Crystal record: La4CdOS6 (P63mc)

This crystal was built from La4MnOS6 (P63mc) by replacing Mn by Cd.

PBE: plane-wave DFT, gave the structure
HSEsol: hybrid DFT, at the PBE geometry
PET-OMat-S: machine-learned potential, relaxed for itself
r2SCAN: meta-GGA DFT, relaxed for itself

Computing times, on virtual CPUs of a shared Intel Xeon (Granite Rapids) server
Method | k-points | One run
PBE | 3×3×3 | 2.2 min on 2 CPUs
r2SCAN | 3×3×3 | 74 s on 2 CPUs
HSEsol | 2×2×2 | 8.1 min on 2 CPUs
PET-OMat-S | n/a | 1.3 s on 1 CPU
One run is the wall time to compute the 24-atom cell from scratch, at fixed geometry with those k-points, plus any analysis of its bands, orbitals and charges, which differs between methods.

The formation energy's elemental references include the S8 molecule. In r2SCAN, the conduction edge lies off the points of symmetry and was only roughly located, which at times puts the electron mass 10% or more off.

data_La4CdOS6
_symmetry_space_group_name_H-M 'P63mc'
_symmetry_Int_Tables_number 186
_cell_length_a 9.537
_cell_length_b 9.537
_cell_length_c 6.96
_cell_angle_alpha 90
_cell_angle_beta 90
_cell_angle_gamma 120
loop_
_atom_site_label
_atom_site_fract_x
_atom_site_fract_y
_atom_site_fract_z
O1 0.6667 0.3333 0.0603
S1 0.5321 0.0641 0.4581
S2 0.1295 0.259 0.2807
Cd1 0 0 0.0072
La1 0.3333 0.6667 0.2138
La2 0.3966 0.1983 0.1833

Cd has 6 S at 2.66 to 2.86 Å.

Property | Method and value
Band gap (eV) | PBE gives 2.33, HSEsol gives 3.29, r2SCAN gives 2.75
Formation energy (eV/atom) | PBE gives −2.122, r2SCAN gives −2.435
Volume per atom (Å³) | PBE gives 22.85, PET-OMat-S gives 22.81, r2SCAN gives 22.76
Bulk modulus (GPa) | PET-OMat-S gives 67, r2SCAN gives 74
Harmonic-mean electron mass (m_e) | r2SCAN gives 6.732
Shear modulus (GPa) | PET-OMat-S gives 28, r2SCAN gives 31
Debye temperature from elasticity (K) | PET-OMat-S gives 269, r2SCAN gives 285

In PBE the gap is indirect; the valence edge is mainly S p.

At 0 K, PBE finds no imaginary vibration at the zone centre.